Relaxed structures: W4Ni3

Films of W4Ni3 with (010) faces were cut to different thicknesses. Each has the bulk's composition, and bare surfaces. Indices refer to the conventional cell of the ordered crystal (Cm). On the cubic axes of the simpler crystal in which Ni and W aren't told apart, (010) is of the type {110}. The in-plane lattice was held at the bulk's, and all atoms relaxed.

W4Ni3 (Cm), relaxed in PBEsol:
{"group": "Cm", "cell": {"a": 11.695, "b": 2.635, "c": 6.627, "beta": 111.22}, "sites": [["Ni", "2a", 0.2932, 0, 0.8622], ["Ni", "2a", 0.4264, 0, 0.2714], ["Ni", "2a", 0.496, 0.5, 0.9998], ["W", "2a", 0.0804, 0.5, 0.7384], ["W", "2a", 0.1268, 0, 0.4157], ["W", "2a", 0.2226, 0.5, 0.1427], ["W", "2a", 0.3545, 0.5, 0.5698]]}

The (010) surface of W4Ni3 (Cm), 4.0 Å film, relaxed in r2SCAN:
21
Lattice="11.2069 0.0016 0 -1.4287 6.5036 0 0 0 15.6356" pbc="T T F"
Ni 2.273 0.484 6.581
Ni 0.226 2.416 6.592
W 9.535 4.226 6.643
W 2.997 5.005 6.646
W 7.493 6.037 6.646
W 6.794 1.365 6.65
Ni 4.937 3.211 6.667
Ni 0.099 0.166 7.818
W 4.404 0.941 7.818
W 9.288 1.869 7.818
W 2.412 2.718 7.818
Ni 7.115 3.628 7.818
W 0.646 4.784 7.818
Ni 5.308 5.457 7.818
W 6.794 1.365 8.985
Ni 0.226 2.416 9.044
Ni 4.937 3.211 8.969
W 9.535 4.226 8.992
W 2.997 5.005 8.99
W 7.493 6.037 8.99
Ni 2.273 0.484 9.054

The (010) surface of W4Ni3 (Cm), 4.0 Å film, relaxed in PBEsol:
21
Lattice="11.1619 0.0017 0 -1.4228 6.4727 0 0 0 15.6356" pbc="T T F"
Ni 2.272 0.472 6.586
W 6.772 1.366 6.65
Ni 0.226 2.402 6.599
W 9.492 4.205 6.643
W 2.982 4.981 6.643
W 7.462 6.01 6.645
Ni 4.911 3.2 6.669
Ni 0.094 0.152 7.818
W 4.393 0.936 7.818
W 9.25 1.861 7.818
W 2.411 2.699 7.818
Ni 7.093 3.625 7.818
W 0.636 4.753 7.818
Ni 5.281 5.449 7.818
Ni 2.272 0.472 9.049
W 6.772 1.366 8.986
Ni 0.226 2.402 9.037
Ni 4.911 3.2 8.966
W 9.492 4.205 8.993
W 2.982 4.981 8.992
W 7.462 6.01 8.99

The (010) surface of W4Ni3 (Cm), 5.3 Å film, relaxed in r2SCAN:
28
Lattice="11.2069 0.0016 0 -1.4287 6.5036 0 0 0 16.9533" pbc="T T F"
W 7.404 6.102 6.492
Ni 2.248 0.397 6.631
W 6.95 1.429 6.614
Ni 0.327 2.548 6.661
W 2.951 4.752 6.769
Ni 4.927 3.128 6.915
W 9.374 4.466 6.982
W 4.506 0.78 7.524
Ni 7.092 3.689 7.622
Ni 5.199 5.573 7.565
Ni 0.128 0.274 7.686
W 9.405 1.837 7.675
W 0.579 4.748 7.859
W 2.47 2.558 7.977
W 7.359 5.811 8.977
W 6.897 1.497 9.095
Ni 2.203 0.436 9.332
Ni 5.018 3.527 9.267
W 3.087 5.088 9.278
Ni 0.31 2.321 9.388
W 9.395 4.033 9.429
W 4.485 1.214 9.972
Ni -1.391 6.379 10.038
W 9.269 1.501 10.185
Ni 7.137 3.65 10.322
W 0.632 4.68 10.339
Ni 5.216 5.801 10.293
W 2.514 2.85 10.461

The (010) surface of W4Ni3 (Cm), 5.3 Å film, relaxed in PBEsol:
28
Lattice="11.1619 0.0017 0 -1.4228 6.4727 0 0 0 16.9533" pbc="T T F"
W 7.373 6.068 6.517
Ni 2.249 0.379 6.62
W 6.926 1.432 6.62
Ni 0.316 2.531 6.646
W 2.937 4.74 6.755
Ni 4.899 3.13 6.922
W 9.333 4.435 6.984
W 4.499 0.776 7.518
Ni 7.06 3.678 7.649
Ni 5.177 5.554 7.585
Ni 0.131 0.268 7.676
W 9.367 1.828 7.684
W 2.463 2.547 7.947
W 0.575 4.717 7.853
W 7.332 5.784 9.007
W 6.868 1.482 9.1
Ni 2.191 0.44 9.305
Ni 5.001 3.505 9.277
W 3.075 5.064 9.27
Ni 0.307 2.317 9.368
W 9.368 4.013 9.435
W 4.463 1.197 9.97
Ni -1.394 6.366 10.031
W 9.229 1.505 10.198
Ni 7.118 3.616 10.333
W 0.634 4.668 10.333
Ni 5.185 5.768 10.307
W 2.503 2.831 10.436

The (010) surface of W4Ni3 (Cm), 6.6 Å film, relaxed in r2SCAN:
35
Lattice="11.2069 0.0016 0 -1.4287 6.5036 0 0 0 18.2711" pbc="T T F"
W 9.583 4.285 6.529
W 2.905 4.967 6.504
Ni 2.132 0.436 6.637
Ni 0.308 2.376 6.615
W 7.085 1.202 6.717
W 7.67 5.95 6.69
Ni 4.97 3.104 6.763
W 4.396 0.797 7.598
Ni 5.183 5.404 7.633
Ni 7.107 3.695 7.744
Ni 0.007 0.211 7.819
W 9.331 2.065 7.774
W 2.511 2.742 7.766
W 0.59 4.702 7.772
Ni 2.314 0.503 9.136
W 6.705 1.53 9.136
Ni 0.357 2.346 9.136
Ni 4.873 3.236 9.136
W 9.23 4.536 9.136
W 3.127 5.087 9.136
W 7.179 6.22 9.136
Ni 0.007 0.211 10.452
W 9.331 2.065 10.497
W 2.511 2.742 10.505
Ni 7.107 3.695 10.528
W 0.59 4.702 10.499
Ni 5.183 5.404 10.638
W 4.396 0.797 10.673
Ni 4.97 3.104 11.508
Ni 2.132 0.436 11.634
W 7.085 1.202 11.554
W 7.67 5.95 11.581
Ni 0.308 2.376 11.656
W 9.583 4.285 11.742
W 2.905 4.967 11.768

The (010) surface of W4Ni3 (Cm), 6.6 Å film, relaxed in PBEsol:
35
Lattice="11.1619 0.0017 0 -1.4228 6.4727 0 0 0 18.2711" pbc="T T F"
W 9.532 4.26 6.531
W 2.893 4.949 6.525
Ni 0.301 2.358 6.623
Ni 2.148 0.412 6.65
W 7.039 1.229 6.704
W 7.628 5.933 6.685
Ni 4.933 3.125 6.763
W 4.408 0.813 7.618
Ni 5.168 5.411 7.643
Ni 7.073 3.685 7.746
Ni 0.016 0.187 7.826
W 9.291 2.043 7.769
W 2.503 2.711 7.774
W 0.577 4.662 7.778
Ni 2.32 0.482 9.136
W 6.704 1.528 9.136
Ni 0.347 2.326 9.136
Ni 4.848 3.204 9.136
W 9.183 4.5 9.136
W 3.107 5.045 9.136
W 7.167 6.185 9.136
Ni 0.016 0.187 10.445
W 9.291 2.043 10.502
W 2.503 2.711 10.497
Ni 7.073 3.685 10.525
W 0.577 4.662 10.494
Ni 5.168 5.411 10.628
W 4.408 0.813 10.653
Ni 4.933 3.125 11.508
Ni 2.148 0.412 11.621
W 7.039 1.229 11.567
Ni 0.301 2.358 11.648
W 7.628 5.933 11.586
W 9.532 4.26 11.741
W 2.893 4.949 11.746
